Crystal record: CaY2S3O (Cm)

This crystal was built from CaBi2O4 (C2/m) by replacing 75% of the O by S in an ordered pattern, then replacing Bi by In, then replacing In by Y.

Our DFT code relaxed the cell in r2SCAN, with our DFT code's soft PAW datasets, plane waves to 500 eV, Gaussian smearing of 0.02 eV. A copy was also relaxed with the hybrid HSE06 (our DFT code), PBEsol (our DFT code) and the machine-learned potential SevenNet-0.

Computing times, on virtual CPUs of a shared AMD EPYC server
Method | k-points | One run
r2SCAN (our DFT code) | 7×7×4 | 84 s on 1 CPU
PBEsol (our DFT code) | 7×7×4 | 58 s on 1 CPU
r2SCAN+D3(BJ)-ATM (our DFT code) | 7×7×4 | 40 s on 1 CPU
DD-r2SCANH (VASP) | 4×4×2 | not given
HSE06 (our DFT code) | 4×4×3 | 62 s on 1 CPU
SevenNet-0 | n/a | under 1 s on 1 CPU
One run is the wall time to compute the 7-atom cell from scratch, at fixed geometry with those k-points, plus any analysis of its bands, orbitals and charges, which differs between methods. One run of DD-r2SCANH (VASP) leaves out the run for its permittivity. Semilocal runs correct the energies, forces and stresses of HSE06 (our DFT code) for a coarse k-mesh, and a single run's time leaves them out.

The formation energy's elemental references include the S8 molecule. The HSE06 k-mesh is coarse, which can put its gap about 0.05 eV off.

data_CaY2S3O
_symmetry_space_group_name_H-M 'Cm'
_symmetry_Int_Tables_number 8
_cell_length_a 13.19
_cell_length_b 3.863
_cell_length_c 6.58
_cell_angle_alpha 90
_cell_angle_beta 107.06
_cell_angle_gamma 90
loop_
_atom_site_label
_atom_site_fract_x
_atom_site_fract_y
_atom_site_fract_z
S1 0.8553 0 0.6612
O1 0.1717 0 0.3402
S2 0.6134 0 0.8581
S3 0.3736 0 0.1338
Ca1 0.0091 0 0.0515
Y1 0.7538 0 0.2569
Y2 0.2231 0 0.6982

Ca has 1 O at 2.41 and 5 S at 2.77 to 2.88 Å.

At 0 K, r2SCAN finds no imaginary vibration at the zone centre.

Property | r2SCAN | HSE06 | PBEsol | SevenNet-0
Band gap (eV) | 2.85 | 3.45 | 2.28 | n/a
Formation energy (eV/atom) | −2.719 | −2.606 | −2.463 | −2.398
Volume per atom (Å³) | 22.90 | 22.85 | 22.18 | 23.29
Mean static permittivity | 13.1 | n/a | 13.7 | n/a
Bulk modulus (GPa) | n/a | 62 | 63 | 58
Harmonic-mean electron mass (m_e) | 0.915 | 0.828 | 0.972 | n/a
Harmonic-mean hole mass (m_e) | 1.04 | 0.98 | 0.63 | n/a

In r2SCAN the gap is indirect; the valence edge is mainly S p.